Relaxed structures: Sr2OsH6

One point defect at a time was put into Sr2OsH6: Sr vacancy; Os vacancy; Os interstitial. The perfect cell has 72 atoms. Its lattice was held, and the atoms relaxed.

Sr2OsH6 (Fm-3m), relaxed in r2SCAN:
{"group": "Fm-3m", "cell": {"a": 7.617}, "sites": [["H", "24e", 0, 0, 0.2263], ["Os", "4a", 0, 0, 0], ["Sr", "8c", 0.25, 0.25, 0.25]]}

Sr2OsH6 (Fm-3m), relaxed in r2SCAN+D3(BJ):
{"group": "Fm-3m", "cell": {"a": 7.569}, "sites": [["H", "24e", 0, 0, 0.2276], ["Os", "4a", 0, 0, 0], ["Sr", "8c", 0.25, 0.25, 0.25]]}

A neutral Sr vacancy in Sr2OsH6 (Fm-3m), 72-atom cell, spin-polarized, relaxed in r2SCAN:
{"group": "F-43m", "cell": {"a": 15.233}, "sites": [["H", "48h", 0.0122, 0.1253, 0.6253], ["H", "48h", 0.0166, 0.1299, 0.1299], ["H", "48h", 0.125, 0.125, 0.7387], ["H", "48h", 0.1255, 0.1255, 0.2421], ["Os", "16e", 0.1253, 0.1253, 0.6253], ["Os", "16e", 0.1291, 0.1291, 0.1291], ["Sr", "4b", 0, 0, 0.5], ["Sr", "4c", 0.25, 0.25, 0.25], ["Sr", "4d", 0.25, 0.25, 0.75], ["Sr", "24f", 0, 0, 0.2429], ["Sr", "24g", 0.0022, 0.25, 0.75]]}

A neutral Sr vacancy in Sr2OsH6 (Fm-3m), 72-atom cell, spin-polarized, relaxed in PBEsol:
{"group": "F-43m", "cell": {"a": 15.093}, "sites": [["H", "48h", 0.0111, 0.1253, 0.6253], ["H", "48h", 0.0157, 0.1289, 0.1289], ["H", "48h", 0.1249, 0.1249, 0.7397], ["H", "48h", 0.1252, 0.2436, 0.1252], ["Os", "16e", 0.1252, 0.1252, 0.6252], ["Os", "16e", 0.1294, 0.1294, 0.1294], ["Sr", "4b", 0, 0, 0.5], ["Sr", "4c", 0.25, 0.25, 0.25], ["Sr", "4d", 0.25, 0.25, 0.75], ["Sr", "24f", 0, 0, 0.2416], ["Sr", "24g", 0.0008, 0.25, 0.75]]}

A neutral Sr vacancy in Sr2OsH6 (Fm-3m), 72-atom cell, spin-polarized, relaxed in r2SCAN+D3(BJ):
{"group": "F-43m", "cell": {"a": 15.137}, "sites": [["H", "48h", 0.0116, 0.1253, 0.6253], ["H", "48h", 0.0157, 0.1295, 0.1295], ["H", "48h", 0.125, 0.125, 0.7393], ["H", "48h", 0.1253, 0.1253, 0.2425], ["Os", "16e", 0.1252, 0.1252, 0.6252], ["Os", "16e", 0.1289, 0.1289, 0.1289], ["Sr", "4b", 0, 0, 0.5], ["Sr", "4c", 0.25, 0.25, 0.25], ["Sr", "4d", 0.25, 0.25, 0.75], ["Sr", "24f", 0, 0, 0.243], ["Sr", "24g", 0.0022, 0.25, 0.75]]}

A neutral Os vacancy in Sr2OsH6 (Fm-3m), 72-atom cell, spin-polarized, relaxed in r2SCAN:
{"group": "Fm-3m", "cell": {"a": 15.233}, "sites": [["H", "24e", 0, 0, 0.135], ["H", "24e", 0, 0, 0.3868], ["H", "48g", 0.1131, 0.25, 0.25], ["H", "96j", 0, 0.1373, 0.2513], ["Os", "4b", 0, 0, 0.5], ["Os", "24d", 0, 0.25, 0.25], ["Sr", "32f", 0.1176, 0.1176, 0.1176], ["Sr", "32f", 0.1255, 0.1255, 0.3745]]}

A neutral Os vacancy in Sr2OsH6 (Fm-3m), 72-atom cell, spin-polarized, relaxed in PBEsol:
{"group": "Fm-3m", "cell": {"a": 15.093}, "sites": [["H", "24e", 0, 0, 0.1351], ["H", "24e", 0, 0, 0.3857], ["H", "48g", 0.1143, 0.25, 0.25], ["H", "96j", 0, 0.1359, 0.2507], ["Os", "4b", 0, 0, 0.5], ["Os", "24d", 0, 0.25, 0.25], ["Sr", "32f", 0.118, 0.118, 0.118], ["Sr", "32f", 0.126, 0.126, 0.374]]}

A neutral Os vacancy in Sr2OsH6 (Fm-3m), 72-atom cell, spin-polarized, relaxed in r2SCAN+D3(BJ):
{"group": "Fm-3m", "cell": {"a": 15.137}, "sites": [["H", "24e", 0, 0, 0.1351], ["H", "24e", 0, 0, 0.3862], ["H", "48g", 0.1138, 0.25, 0.25], ["H", "96j", 0, 0.1366, 0.2513], ["Os", "4b", 0, 0, 0.5], ["Os", "24d", 0, 0.25, 0.25], ["Sr", "32f", 0.1176, 0.1176, 0.1176], ["Sr", "32f", 0.1255, 0.1255, 0.3745]]}

A neutral Os interstitial in Sr2OsH6 (Fm-3m), 72-atom cell, spin-polarized, relaxed in r2SCAN:
{"group": "Fm-3m", "cell": {"a": 15.233}, "sites": [["H", "24e", 0, 0, 0.1395], ["H", "24e", 0, 0, 0.375], ["H", "48g", 0.1368, 0.25, 0.25], ["H", "96j", 0, 0.1132, 0.2513], ["Os", "4b", 0, 0, 0.5], ["Os", "8c", 0.25, 0.25, 0.25], ["Os", "24e", 0, 0, 0.251], ["Sr", "32f", 0.1254, 0.1254, 0.1254], ["Sr", "32f", 0.1255, 0.1255, 0.3745]]}

A neutral Os interstitial in Sr2OsH6 (Fm-3m), 72-atom cell, spin-polarized, relaxed in PBEsol (doubtful):
{"group": "Fm-3m", "cell": {"a": 15.093}, "sites": [["H", "24e", 0, 0, 0.1393], ["H", "24e", 0, 0, 0.3777], ["H", "48g", 0.1357, 0.25, 0.25], ["H", "96j", 0, 0.1144, 0.2515], ["Os", "4b", 0, 0, 0.5], ["Os", "8c", 0.25, 0.25, 0.25], ["Os", "24e", 0, 0, 0.2515], ["Sr", "32f", 0.1251, 0.1251, 0.1251], ["Sr", "32f", 0.1257, 0.1257, 0.3743]]}

A neutral Os interstitial in Sr2OsH6 (Fm-3m), 72-atom cell, spin-polarized, relaxed in r2SCAN+D3(BJ):
{"group": "Fm-3m", "cell": {"a": 15.137}, "sites": [["H", "24e", 0, 0, 0.1386], ["H", "24e", 0, 0, 0.3749], ["H", "48g", 0.1362, 0.25, 0.25], ["H", "96j", 0, 0.1139, 0.2511], ["Os", "4b", 0, 0, 0.5], ["Os", "8c", 0.25, 0.25, 0.25], ["Os", "24e", 0, 0, 0.2508], ["Sr", "32f", 0.1253, 0.1253, 0.1253], ["Sr", "32f", 0.1256, 0.1256, 0.3744]]}
